Crystal record: SrSn2Si2 (P-3m1)

This crystal was modelled from SrAl2Si2 (P-3m1) by replacing Al by Sn.

How was it computed?
The geometry is from PBE (GPAW, 550 eV cutoff) under symmetry constraints. Values from the machine-learned potential PET-OMat-S and optB86b-vdW (VASP) follow a separate relaxation.

Computing times, on virtual CPUs of a shared server
Method | k-points | One run
PBE (GPAW) | 10×10×5 | 2.4 min on 2 CPUs
optB86b-vdW (VASP) | 10×10×5 | not given
r2SCAN (VASP) | 10×10×5 | not given
PET-OMat-S | n/a | under 1 s on 1 CPU
One run is the wall time to compute the 5-atom cell from scratch, at fixed geometry with those k-points, plus any analysis of its bands, orbitals and charges, which differs between methods.

The density of states is a broadened average over interpolated bands, and can be 20% or more from the value at the Fermi level itself.

Where are the atoms?
data_SrSn2Si2
_symmetry_space_group_name_H-M 'P-3m1'
_symmetry_Int_Tables_number 164
_cell_length_a 4.76
_cell_length_b 4.76
_cell_length_c 6.961
_cell_angle_alpha 90
_cell_angle_beta 90
_cell_angle_gamma 120
loop_
_atom_site_label
_atom_site_fract_x
_atom_site_fract_y
_atom_site_fract_z
Sn1 0.6667 0.3333 0.3501
Si1 0.3333 0.6667 0.2624
Sr1 0 0 0

What does the calculation predict?
Property | PBE | PET-OMat-S | optB86b-vdW
Formation energy (eV/atom) | −0.107 | −0.129 | −0.147
Volume per atom (Å³) | 27.32 | 27.11 | 26.72
Bulk modulus (GPa) | n/a | 42 | n/a
Density of states at E_F (states/eV per atom) | 0.26 | n/a | 0.26

It has no band gap in PBE.

What is known of its stability?
At 0 K, PET-OMat-S finds no imaginary vibration in a supercell of 40 atoms.